Relaxed structures: Ag3CuAl2

Films of Ag3CuAl2 with (110) faces were cut to different thicknesses. Each has the bulk's composition, and bare surfaces. Indices refer to the conventional cell of the ordered crystal (P4mm). The in-plane lattice was held at the bulk's, and all atoms relaxed.

Ag3CuAl2 (P4mm), relaxed in PBEsol:
{"group": "P4mm", "cell": {"a": 3.003, "c": 10.129}, "sites": [["Ag", "1a", 0, 0, 0.655], ["Ag", "1a", 0, 0, 0.9982], ["Ag", "1b", 0.5, 0.5, 0.1886], ["Al", "1b", 0.5, 0.5, 0.4782], ["Al", "1b", 0.5, 0.5, 0.8314], ["Cu", "1a", 0, 0, 0.3486]]}

The (110) surface of Ag3CuAl2 (P4mm), 4.3 Å film, relaxed in r2SCAN:
12
Lattice="10.5794 0 0 0 4.1957 0 0 0 15.1379" pbc="T T F"
Ag 3.727 2.098 6.207
Al 5.237 0 6.324
Al 2.171 0 6.603
Ag 8.526 0 6.627
Ag 0.221 2.098 6.658
Cu 6.568 2.098 6.766
Cu 6.568 0 8.372
Ag 0.221 0 8.479
Al 2.171 2.098 8.535
Ag 8.526 2.098 8.511
Al 5.237 2.098 8.813
Ag 3.727 0 8.931

The (110) surface of Ag3CuAl2 (P4mm), 4.3 Å film, relaxed in PBEsol:
12
Lattice="10.1389 0 0 0 4.2444 0 0 0 15.1379" pbc="T T F"
Al 5.058 0 6.308
Ag 3.549 2.122 6.258
Al 2.009 0 6.533
Ag 8.191 0 6.628
Ag 0.213 2.122 6.64
Cu 6.326 2.122 6.725
Cu 6.326 0 8.413
Ag 0.213 0 8.498
Ag 8.191 2.122 8.51
Al 2.009 2.122 8.605
Al 5.058 2.122 8.83
Ag 3.549 0 8.88

The (110) surface of Ag3CuAl2 (P4mm), 6.4 Å film, relaxed in r2SCAN:
18
Lattice="10.5794 0 0 0 4.1957 0 0 0 17.2758" pbc="T T F"
Al 5.506 0 6.411
Ag 3.745 2.098 6.457
Al 1.876 0 6.608
Ag 8.502 0 6.628
Cu 6.773 2.098 6.631
Ag 0.077 2.098 6.679
Ag 0.028 0 8.638
Ag 3.741 0 8.638
Cu 6.732 0 8.638
Al 1.974 2.098 8.638
Al 5.395 2.098 8.638
Ag 8.517 2.098 8.638
Ag 8.502 0 10.648
Ag 0.077 2.098 10.596
Cu 6.773 2.098 10.645
Al 1.876 0 10.667
Ag 3.745 2.098 10.819
Al 5.506 0 10.865

The (110) surface of Ag3CuAl2 (P4mm), 6.4 Å film, relaxed in PBEsol:
18
Lattice="10.1389 0 0 0 4.2444 0 0 0 17.2758" pbc="T T F"
Al 5.22 0 6.379
Ag 3.539 2.122 6.398
Al 1.83 0 6.458
Ag 0.128 2.122 6.644
Cu 6.48 2.122 6.631
Ag 8.179 0 6.671
Ag 0.133 0 8.638
Ag 3.522 0 8.638
Cu 6.42 0 8.638
Al 1.89 2.122 8.638
Al 5.114 2.122 8.638
Ag 8.21 2.122 8.638
Ag 8.179 0 10.605
Ag 0.128 2.122 10.632
Cu 6.48 2.122 10.645
Al 1.83 0 10.818
Al 5.22 0 10.897
Ag 3.539 2.122 10.877

The (110) surface of Ag3CuAl2 (P4mm), 8.6 Å film, relaxed in r2SCAN:
24
Lattice="10.5794 0 0 0 4.1957 0 0 0 19.4137" pbc="T T F"
Al 5.469 0 6.5
Ag 3.702 2.098 6.517
Al 1.883 0 6.566
Ag 8.533 0 6.613
Ag 0.071 2.098 6.633
Cu 6.804 2.098 6.652
Al 1.865 2.098 8.639
Ag 0.044 0 8.677
Ag 3.668 0 8.675
Cu 6.836 0 8.682
Al 5.449 2.098 8.662
Ag 8.573 2.098 8.656
Ag 0.044 2.098 10.736
Ag 3.668 2.098 10.739
Cu 6.836 2.098 10.732
Al 1.865 0 10.775
Al 5.449 0 10.752
Ag 8.573 0 10.758
Ag 0.071 0 12.78
Cu 6.804 0 12.761
Al 1.883 2.098 12.848
Ag 8.533 2.098 12.801
Ag 3.702 0 12.897
Al 5.469 2.098 12.913

The (110) surface of Ag3CuAl2 (P4mm), 8.6 Å film, relaxed in PBEsol:
24
Lattice="10.1389 0 0 0 4.2444 0 0 0 19.4137" pbc="T T F"
Al 1.808 0 6.43
Al 5.232 0 6.411
Ag 3.534 2.122 6.384
Ag 8.19 0 6.632
Ag 0.082 2.122 6.584
Cu 6.532 2.122 6.572
Al 1.809 2.122 8.581
Al 5.182 2.122 8.595
Ag 8.219 2.122 8.648
Ag 0.105 0 8.666
Ag 3.499 0 8.653
Cu 6.502 0 8.694
Ag 0.105 2.122 10.748
Cu 6.502 2.122 10.719
Al 1.809 0 10.832
Al 5.182 0 10.819
Ag 8.219 0 10.766
Ag 3.499 2.122 10.761
Ag 0.082 0 12.83
Cu 6.532 0 12.842
Ag 8.19 2.122 12.782
Ag 3.534 0 13.03
Al 1.808 2.122 12.984
Al 5.232 2.122 13.003

The (110) surface of Ag3CuAl2 (P4mm), 10.7 Å film, relaxed in r2SCAN:
30
Lattice="10.5794 0 0 0 4.1957 0 0 0 21.5516" pbc="T T F"
Al 5.439 0 6.484
Ag 3.723 2.098 6.527
Al 1.916 0 6.576
Ag 8.511 0 6.596
Ag 0.116 2.098 6.62
Cu 6.731 2.098 6.652
Cu 6.835 0 8.645
Ag 8.567 2.098 8.614
Ag 0.029 0 8.655
Ag 3.68 0 8.733
Al 1.864 2.098 8.65
Al 5.466 2.098 8.72
Al 1.774 0 10.776
Al 5.557 0 10.776
Ag 8.576 0 10.776
Ag 3.645 2.098 10.776
Cu 6.931 2.098 10.776
Ag 10.578 2.098 10.776
Ag 3.68 0 12.819
Al 5.466 2.098 12.831
Ag 0.029 0 12.896
Cu 6.835 0 12.906
Al 1.864 2.098 12.901
Ag 8.567 2.098 12.937
Ag 0.116 2.098 14.932
Cu 6.731 2.098 14.9
Al 1.916 0 14.975
Ag 8.511 0 14.955
Ag 3.723 2.098 15.024
Al 5.439 0 15.067

The (110) surface of Ag3CuAl2 (P4mm), 10.7 Å film, relaxed in PBEsol:
30
Lattice="10.1389 0 0 0 4.2444 0 0 0 21.5516" pbc="T T F"
Al 5.207 0 6.427
Al 1.825 0 6.479
Ag 3.539 2.122 6.483
Ag 8.18 0 6.587
Ag 0.114 2.122 6.576
Cu 6.472 2.122 6.587
Ag 0.049 0 8.635
Cu 6.549 0 8.64
Al 1.775 2.122 8.624
Ag 8.222 2.122 8.596
Ag 3.516 0 8.694
Al 5.235 2.122 8.676
Al 1.701 0 10.776
Al 5.304 0 10.776
Ag 8.231 0 10.776
Ag 0.009 2.122 10.776
Ag 3.488 2.122 10.776
Cu 6.641 2.122 10.776
Ag 0.049 0 12.917
Ag 3.516 0 12.858
Cu 6.549 0 12.911
Al 1.775 2.122 12.928
Al 5.235 2.122 12.876
Ag 8.222 2.122 12.956
Ag 8.18 0 14.965
Ag 0.114 2.122 14.976
Cu 6.472 2.122 14.964
Al 1.825 0 15.073
Al 5.207 0 15.124
Ag 3.539 2.122 15.069
